Crystal record: Ba2SrNiO4 (C2/c)

This crystal was derived from Ba3NiO4 (R-3c) by replacing 33.3% of the Ba by Sr in an ordered pattern.

Structure relaxed by HSE06 in our DFT code. Also run on that structure: G0W0@r2SCAN (VASP).

Computing times, on virtual CPUs of a shared AMD EPYC server
Method | k-points | One run
HSE06 (our DFT code) | 3×3×3 | 3.1 min on 2 CPUs
r2SCAN (our DFT code) | 4×4×4 | 3.1 min on 2 CPUs
r2SCAN+rVV10 (our DFT code) | 4×4×4 | 94 s on 2 CPUs
G0W0@r2SCAN (VASP) | 2×2×2 | not given
PBEsol+DMFT (w2dynamics) | 6×6×6 | not given
One run is the wall time to compute the 16-atom cell from scratch, at fixed geometry with those k-points, plus any analysis of its bands, orbitals and charges, which differs between methods. Semilocal runs correct the energies, forces and stresses of HSE06 (our DFT code) for a coarse k-mesh, and a single run's time leaves them out. DMFT's k-points and times are for primitive cells, which can have fewer atoms, and one run covers its bands and all the iterations of its loop.

The G0W0@r2SCAN gap is rough, as its basis and k-mesh aren't fully converged. The HSE06 k-mesh is coarse, which can put its gap about 0.05 eV off. Bulk Ba2SrNiO4 was computed with parallel spins. At its relaxed geometry under PBEsol, one antiparallel start ends within 15 meV per magnetic atom, so the true order is left open. That test may not hold for HSE06, which finds much larger moments.

The crystal is monoclinic (C2/c). Its primitive cell in extended XYZ format, in Å:
16
Lattice="3.8308 2.184 5.4063 -3.8308 2.184 5.4063 0 -4.5359 5.4752" pbc="T T T"
O 0 0 0
O 0 -0.084 8.144
O -1.862 -0.042 4.072
O 1.862 -0.126 12.216
O 0.903 -1.594 4.215
O -0.903 1.426 12.073
O 0.903 1.51 3.929
O -0.903 -1.678 12.359
Ni -0.033 -0.042 4.072
Ni 0.033 -0.126 12.216
Sr -0.663 2.142 9.478
Sr 0.663 -2.31 6.81
Ba -1.596 -1.76 9.507
Ba 1.596 1.592 6.781
Ba 2.235 -0.676 9.519
Ba -2.235 0.508 6.769

Property | HSE06 | G0W0@r2SCAN
Band gap (eV) | 3.40 | 2.78
Formation energy (eV/atom) | −2.288 | n/a
Spin moment per atom (μB) | 0.25 | n/a
Volume per atom (Å³) | 17.47 | n/a

SOGGA typically makes a semiconductor's gap 1.2 eV too narrow. SOGGA in the program VASP disagrees on the band gap, giving 0.52 eV. PBEsol+SOC in the program VASP disagrees on the band gap, giving 0.54 eV. Dynamical mean-field theory (PBEsol+DMFT in w2dynamics; U = 8.9 eV and J = 0.93 eV on Ni d; a static U of 8 eV on O p) describes the paramagnet at 600 K. Such results depend on U and J, and a gap is typically 0.6 eV off. The paramagnet is an insulator, whose states are 52% Ni d just below the gap and 68% just above. It has a gap of about 2.8 eV and unscreened d moments of up to 1.9 μB.

At 0 K, HSE06 finds it unstable, with imaginary vibration at the zone centre (down to 767i cm⁻¹), though PBEsol in our DFT code finds no imaginary vibration at the zone centre. Its HSE06 energy of mixing from Ba3NiO4 and Sr3NiO4 in the R-3c structure is +17 meV/atom.